Relaxed structures: PdTe2

Biaxial strain was applied to PdTe2 in the (0001) plane. Positive strain is tensile. The atoms and the rest of the lattice relaxed, so that the only stress is the imposed one.

PdTe2 (P-3m1), -0.8% biaxial strain in the (0001) plane, relaxed in PBEsol (our DFT code):
{"group": "P-3m1", "cell": {"a": 4.009, "c": 5.111}, "sites": [["Pd", "1a", 0, 0, 0], ["Te", "2d", "1/3", "2/3", 0.2686]]}

PdTe2 (P-3m1), +0.8% biaxial strain in the (0001) plane, relaxed in PBEsol (our DFT code):
{"group": "P-3m1", "cell": {"a": 4.073, "c": 5.019}, "sites": [["Pd", "1a", 0, 0, 0], ["Te", "2d", "1/3", "2/3", 0.2661]]}

PdTe2 (P-3m1), +1.6% biaxial strain in the (0001) plane, relaxed in PBEsol (our DFT code):
{"group": "P-3m1", "cell": {"a": 4.106, "c": 4.973}, "sites": [["Pd", "1a", 0, 0, 0], ["Te", "2d", "1/3", "2/3", 0.2649]]}

PdTe2 (P-3m1), +1.6% biaxial strain in the (0001) plane, relaxed in PBE (VASP):
{"group": "P-3m1", "cell": {"a": 4.166, "c": 5.108}, "sites": [["Pd", "1a", 0, 0, 0], ["Te", "2d", "1/3", "2/3", 0.2607]]}

PdTe2 (P-3m1), +1.6% biaxial strain in the (0001) plane, relaxed in r2SCAN (our DFT code):
{"group": "P-3m1", "cell": {"a": 4.136, "c": 5.145}, "sites": [["Pd", "1a", 0, 0, 0], ["Te", "2d", "1/3", "2/3", 0.2595]]}

PdTe2 (P-3m1), +1.6% biaxial strain in the (0001) plane, relaxed in WC (SIESTA):
{"group": "P-3m1", "cell": {"a": 4.136, "c": 5.023}, "sites": [["Pd", "1a", 0, 0, 0], ["Te", "2d", "1/3", "2/3", 0.268]]}

PdTe2 (P-3m1), +1.6% biaxial strain in the (0001) plane, other dimensions held, relaxed in PBEsol (our DFT code):
{"group": "P-3m1", "cell": {"a": 4.106, "c": 5.065}, "sites": [["Pd", "1a", 0, 0, 0], ["Te", "2d", "1/3", "2/3", 0.262]]}
